Relaxed structures: Pt4SSe5Te2

One point defect at a time was put into Pt4SSe5Te2: Pt-on-Se antisite (site 3 of 5); Pt-on-Te antisite (site 1 of 2); Pt vacancy (site 1 of 4). The perfect cell has 24 atoms. Its lattice was held, and the atoms relaxed.

Pt4SSe5Te2 (P1), relaxed in r2SCAN+rVV10:
24
Lattice="-1.7717 3.7957 6.3198 1.7717 3.7957 -6.3198 -9.14 -1.8979 -5.891" pbc="T T T"
Te -7.219 1.898 -7.635
Se -2.262 1.898 -6.276
Pt 1.736 3.796 -6.284
Se -4.957 3.796 -5.882
Se -0.136 3.796 -4.591
Se -8.162 0 -4.496
Pt -4.081 1.898 -4.474
Se -8.162 3.796 -4.496
Pt -4.081 5.693 -4.474
S -3.294 0 -3.134
S -3.294 3.795 -3.134
Se -5.93 1.898 -2.745
Se -5.93 5.694 -2.745
Te -1.094 1.898 -1.454
Te -1.094 5.694 -1.454
Pt -4.97 0 -1.368
Pt -4.97 3.796 -1.368
Te -8.991 1.898 -1.315
Se -4.034 1.898 0.044
Pt -0.035 3.796 0.036
Se -6.728 3.796 0.438
Se -1.908 3.796 1.728
Pt -0.902 1.898 3.084
Pt -0.902 5.693 3.084

Pt4SSe5Te2 (P1), relaxed in rVV10:
24
Lattice="-1.8197 3.8835 6.4632 1.8197 3.8835 -6.4632 -9.0993 -1.9417 -5.9438" pbc="T T T"
Te -7.131 1.942 -7.731
Se -2.197 1.942 -6.378
Pt 1.796 3.884 -6.426
Se -4.943 3.883 -5.973
Se -0.119 3.883 -4.7
Se -8.098 0 -4.515
Pt -4.055 1.942 -4.532
Se -8.098 3.884 -4.515
Pt -4.055 5.825 -4.532
S -3.258 0 -3.162
S -3.258 3.883 -3.162
Se -5.947 1.942 -2.769
Se -5.947 5.825 -2.769
Te -1.104 1.942 -1.484
Te -1.104 5.825 -1.484
Pt -4.97 0 -1.362
Pt -4.97 3.883 -1.362
Te -8.951 1.942 -1.267
Pt -0.023 3.884 0.037
Se -4.017 1.942 0.085
Se -6.762 3.883 0.49
Se -1.938 3.883 1.763
Pt -0.922 1.941 3.154
Pt -0.922 5.825 3.154

A neutral Pt-on-Se antisite (site 3 of 5) in Pt4SSe5Te2 (P1), 24-atom cell, relaxed in r2SCAN+rVV10:
24
Lattice="-1.7717 3.7957 6.3198 1.7717 3.7957 -6.3198 -9.14 -1.8979 -5.891" pbc="T T T"
Pt -7.331 1.892 -12.106
Te -7.169 1.89 -7.583
Se -2.345 1.884 -6.353
Se -5.005 3.8 -5.924
Pt -9.101 1.887 -5.784
Pt -4.134 1.904 -4.525
Se -0.047 3.814 -4.55
Pt -7.885 -0.012 -4.366
Se -8.104 3.789 -4.444
S -3.343 0.001 -3.176
S -3.399 3.807 -3.162
Se -6.036 1.825 -2.86
Se -6.053 5.793 -2.871
Pt -9.981 -0.008 -2.755
Pt -9.989 3.788 -2.754
Pt -5.031 0.007 -1.422
Te -1.009 1.892 -1.365
Pt -5.091 3.803 -1.444
Te -1.058 5.687 -1.411
Te -8.941 1.892 -1.265
Se -4.118 1.922 -0.025
Se -6.836 3.804 0.423
Pt -5.912 1.905 1.792
Se -1.813 3.766 1.774

A neutral Pt-on-Se antisite (site 3 of 5) in Pt4SSe5Te2 (P1), 24-atom cell, relaxed in rVV10:
24
Lattice="-1.8197 3.8835 6.4632 1.8197 3.8835 -6.4632 -9.0993 -1.9417 -5.9438" pbc="T T T"
Pt -7.266 1.924 -12.308
Te -7.118 1.923 -7.677
Se -2.253 1.937 -6.458
Se -4.958 3.894 -6.009
Pt -9.085 1.917 -5.837
Se -0.059 3.896 -4.663
Pt -4.071 1.956 -4.576
Se -8.076 3.864 -4.471
Pt -7.835 -0.033 -4.376
S -3.274 0.004 -3.197
S -3.343 3.909 -3.181
Se -6.018 1.876 -2.88
Se -6.071 5.984 -2.929
Pt -9.994 -0.018 -2.741
Te -1.103 5.812 -1.451
Pt -4.997 0.017 -1.41
Te -1.048 1.927 -1.396
Pt -5.048 3.896 -1.429
Te -8.934 1.926 -1.219
Se -4.059 1.955 0.036
Se -6.824 3.9 0.473
Se -1.873 3.844 1.807
Pt -5.901 1.957 1.883
Pt -0.902 5.808 3.203

A neutral Pt-on-Te antisite (site 1 of 2) in Pt4SSe5Te2 (P1), 24-atom cell, relaxed in r2SCAN+rVV10:
24
Lattice="-1.7717 3.7957 6.3198 1.7717 3.7957 -6.3198 -9.14 -1.8979 -5.891" pbc="T T T"
Te -7.351 1.875 -7.585
Se -2.188 1.903 -6.321
Pt 1.612 3.818 -6.238
Se -4.82 3.832 -5.904
Se -8.286 -0.001 -4.479
Pt -3.981 1.899 -4.521
Se -8.344 3.796 -4.47
Se -0.249 3.795 -4.534
Pt 0.77 5.693 -3.185
S -3.156 0.047 -3.144
Pt 0.71 1.898 -3.146
S -3.147 3.747 -3.142
Se -5.841 1.906 -2.793
Se -5.811 5.687 -2.806
Pt -4.869 0.001 -1.429
Pt -1.3 1.899 -1.381
Pt -4.859 3.795 -1.425
Te -1.187 5.693 -1.413
Te -9.132 1.921 -1.261
Se -3.771 1.894 -0.151
Pt -0.155 3.773 0.082
Se -6.585 3.76 0.413
Pt -5.674 1.898 1.816
Se -2.015 3.796 1.786

A neutral Pt-on-Te antisite (site 1 of 2) in Pt4SSe5Te2 (P1), 24-atom cell, relaxed in rVV10:
24
Lattice="-1.8197 3.8835 6.4632 1.8197 3.8835 -6.4632 -9.0993 -1.9417 -5.9438" pbc="T T T"
Te -7.23 1.919 -7.672
Se -2.159 1.948 -6.433
Pt 1.71 3.902 -6.363
Se -4.835 3.923 -6.006
Pt -3.991 1.942 -4.593
Se -0.199 3.878 -4.625
Se -8.191 0 -4.483
Se -8.231 3.882 -4.48
S -3.164 0.034 -3.194
Pt 0.778 1.942 -3.205
S -3.151 3.846 -3.19
Pt 0.832 5.826 -3.246
Se -5.89 1.952 -2.831
Se -5.891 5.816 -2.815
Pt -4.904 0.002 -1.435
Pt -1.282 1.943 -1.39
Pt -4.891 3.882 -1.431
Te -1.161 5.824 -1.43
Te -9.059 1.965 -1.201
Se -3.744 1.938 -0.162
Pt -0.106 3.864 0.1
Se -6.648 3.844 0.451
Se -2.015 3.89 1.839
Pt -5.751 1.941 1.893

A neutral Pt vacancy (site 1 of 4) in Pt4SSe5Te2 (P1), 24-atom cell, relaxed in r2SCAN+rVV10:
23
Lattice="-1.7717 3.7957 6.3198 1.7717 3.7957 -6.3198 -9.14 -1.8979 -5.891" pbc="T T T"
Te -7.169 1.97 -7.765
Pt -3.212 3.759 -7.61
Se -2.265 1.836 -6.212
Pt -9.084 2.174 -5.937
Se -4.962 3.762 -5.798
Se -8.495 -0.142 -5.067
Se -0.302 3.672 -4.544
Pt -4.106 1.86 -4.412
Pt -4.089 5.664 -4.404
Se -8.024 3.76 -4.326
S -3.332 -0.021 -3.062
S -3.314 3.739 -3.026
Se -6 1.858 -2.68
Se -5.933 5.664 -2.68
Te -9.03 1.741 -1.428
Te -0.707 6.132 -1.421
Te -0.992 2.03 -1.34
Pt -5.02 3.754 -1.291
Se -4.066 1.858 0.109
Se -6.77 3.761 0.517
Se -1.867 3.882 1.624
Pt -0.893 1.844 2.785
Pt -0.883 5.664 3.131

A neutral Pt vacancy (site 1 of 4) in Pt4SSe5Te2 (P1), 24-atom cell, relaxed in rVV10:
23
Lattice="-1.8197 3.8835 6.4632 1.8197 3.8835 -6.4632 -9.0993 -1.9417 -5.9438" pbc="T T T"
Te -7.093 1.999 -7.818
Pt -3.149 3.859 -7.781
Se -2.163 1.879 -6.348
Pt -9.052 2.183 -5.954
Se -4.923 3.861 -5.921
Se -8.417 -0.147 -5.009
Se -0.278 3.765 -4.629
Pt -4.068 1.912 -4.502
Pt -4.049 5.812 -4.495
Se -7.973 3.826 -4.337
S -3.294 -0.006 -3.121
S -3.25 3.819 -3.085
Se -6.032 1.939 -2.731
Se -5.928 5.805 -2.728
Te -1.02 2.057 -1.363
Te -0.788 6.224 -1.418
Te -9.007 1.791 -1.335
Pt -4.995 3.855 -1.311
Se -4.04 1.91 0.117
Se -6.796 3.868 0.533
Se -1.915 3.959 1.692
Pt -0.929 1.881 2.912
Pt -0.909 5.794 3.215
